Relaxed structures: InGa3P2As2

One point defect at a time was put into InGa3P2As2: P vacancy (next to 1 Ga and 3 In); As vacancy (next to 4 Ga); Ga-on-In antisite. The perfect cell has 32 atoms. Its lattice was held, and the atoms relaxed.

A neutral P vacancy (next to 1 Ga and 3 In) in InGa3P2As2 (P3m1), 32-atom cell, spin-polarized, relaxed in r2SCAN (VASP):
{"group": "P3m1", "cell": {"a": 7.994, "c": 13.205}, "sites": [["As", "1a", 0, 0, 0.4471], ["As", "1b", "1/3", "2/3", 0.193], ["As", "3d", 0.0005, 0.5003, 0.4431], ["As", "3d", 0.3301, 0.165, 0.1927], ["Ga", "1a", 0, 0, 0.2603], ["Ga", "1a", 0, 0, 0.7162], ["Ga", "1b", "1/3", "2/3", 0.5074], ["Ga", "3d", 0.0065, 0.5033, 0.7512], ["Ga", "3d", 0.3356, 0.1678, 0.5073], ["Ga", "3d", 0.5002, 0.0005, 0.2541], ["In", "1b", "1/3", "2/3", 0.9911], ["In", "3d", 0.286, 0.143, 0.9893], ["P", "1b", "1/3", "2/3", 0.6876], ["P", "3d", 0.3386, 0.1693, 0.69], ["P", "3d", 0.5042, 0.0085, 0.9281]]}

A neutral P vacancy (next to 1 Ga and 3 In) in InGa3P2As2 (P3m1), 32-atom cell, spin-polarized, relaxed in PBEsol (VASP):
{"group": "P3m1", "cell": {"a": 7.975, "c": 13.167}, "sites": [["As", "1a", 0, 0, 0.4469], ["As", "1b", "1/3", "2/3", 0.1925], ["As", "3d", 0.3298, 0.1649, 0.1915], ["As", "3d", 0.5, 0, 0.4431], ["Ga", "1a", 0, 0, 0.2601], ["Ga", "1a", 0, 0, 0.7274], ["Ga", "1b", "1/3", "2/3", 0.5069], ["Ga", "3d", 0.0054, 0.5027, 0.7498], ["Ga", "3d", 0.3348, 0.1674, 0.5083], ["Ga", "3d", 0.5003, 0.0006, 0.2537], ["In", "1b", "1/3", "2/3", 0.9907], ["In", "3d", 0.2878, 0.1439, 0.9881], ["P", "1b", "1/3", "2/3", 0.6873], ["P", "3d", 0.338, 0.169, 0.6908], ["P", "3d", 0.5042, 0.0084, 0.9274]]}

A neutral As vacancy (next to 4 Ga) in InGa3P2As2 (P3m1), 32-atom cell, spin-polarized, relaxed in r2SCAN (VASP):
{"group": "P3m1", "cell": {"a": 7.994, "c": 13.205}, "sites": [["As", "1b", "1/3", "2/3", 0.1918], ["As", "3d", 0.0037, 0.5019, 0.4395], ["As", "3d", 0.3222, 0.1611, 0.1994], ["Ga", "1a", 0, 0, 0.2918], ["Ga", "1a", 0, 0, 0.7415], ["Ga", "1b", "1/3", "2/3", 0.5081], ["Ga", "3d", 0.3368, 0.1684, 0.5018], ["Ga", "3d", 0.5006, 0.0012, 0.7424], ["Ga", "3d", 0.5012, 0.0023, 0.2525], ["In", "1b", "1/3", "2/3", 0.9923], ["In", "3d", 0.3304, 0.1652, 0.9977], ["P", "1a", 0, 0, 0.9205], ["P", "1b", "1/3", "2/3", 0.6874], ["P", "3d", 0.3324, 0.1662, 0.6826], ["P", "3d", 0.5014, 0.0027, 0.9225]]}

A neutral As vacancy (next to 4 Ga) in InGa3P2As2 (P3m1), 32-atom cell, spin-polarized, relaxed in PBEsol (VASP):
{"group": "P3m1", "cell": {"a": 7.975, "c": 13.167}, "sites": [["As", "1b", "1/3", "2/3", 0.1909], ["As", "3d", 0.0044, 0.5022, 0.4389], ["As", "3d", 0.3189, 0.1595, 0.2002], ["Ga", "1a", 0, 0, 0.2977], ["Ga", "1a", 0, 0, 0.741], ["Ga", "1b", "1/3", "2/3", 0.5088], ["Ga", "3d", 0.3358, 0.1679, 0.501], ["Ga", "3d", 0.5009, 0.0018, 0.7422], ["Ga", "3d", 0.5014, 0.0027, 0.2514], ["In", "1b", "1/3", "2/3", 0.9914], ["In", "3d", 0.3297, 0.1649, 0.9982], ["P", "1a", 0, 0, 0.9202], ["P", "1b", "1/3", "2/3", 0.6883], ["P", "3d", 0.3322, 0.1661, 0.6822], ["P", "3d", 0.5018, 0.0036, 0.9226]]}

A neutral Ga-on-In antisite in InGa3P2As2 (P3m1), 32-atom cell, relaxed in r2SCAN (VASP):
{"group": "P3m1", "cell": {"a": 7.994, "c": 13.205}, "sites": [["As", "1a", 0, 0, 0.1827], ["As", "1c", "2/3", "1/3", 0.4447], ["As", "3d", 0.166, 0.332, 0.4419], ["As", "3d", 0.5002, 0.0005, 0.1944], ["Ga", "1a", 0, 0, 0.507], ["Ga", "1a", 0, 0, 0.9908], ["Ga", "1c", "2/3", "1/3", 0.258], ["Ga", "1c", "2/3", "1/3", 0.7424], ["Ga", "3d", 0.0013, 0.5007, 0.507], ["Ga", "3d", 0.165, 0.3301, 0.2544], ["Ga", "3d", 0.1656, 0.3311, 0.746], ["In", "3d", 0.5003, 0.0006, 0.9947], ["P", "1a", 0, 0, 0.6868], ["P", "1c", "2/3", "1/3", 0.9212], ["P", "3d", 0.0016, 0.5008, 0.6879], ["P", "3d", 0.1595, 0.319, 0.9265]]}

A neutral Ga-on-In antisite in InGa3P2As2 (P3m1), 32-atom cell, relaxed in PBEsol (VASP):
{"group": "P3m1", "cell": {"a": 7.975, "c": 13.167}, "sites": [["As", "1a", 0, 0, 0.1824], ["As", "1c", "2/3", "1/3", 0.4451], ["As", "3d", 0.166, 0.332, 0.4419], ["As", "3d", 0.5003, 0.0005, 0.1941], ["Ga", "1a", 0, 0, 0.5074], ["Ga", "1a", 0, 0, 0.9908], ["Ga", "1c", "2/3", "1/3", 0.2581], ["Ga", "1c", "2/3", "1/3", 0.7421], ["Ga", "3d", 0.0016, 0.5008, 0.5072], ["Ga", "3d", 0.1649, 0.3299, 0.2542], ["Ga", "3d", 0.1656, 0.3311, 0.7459], ["In", "3d", 0.5003, 0.0006, 0.9945], ["P", "1a", 0, 0, 0.6872], ["P", "1c", "2/3", "1/3", 0.9211], ["P", "3d", 0.0017, 0.5009, 0.6882], ["P", "3d", 0.1595, 0.3191, 0.9266]]}
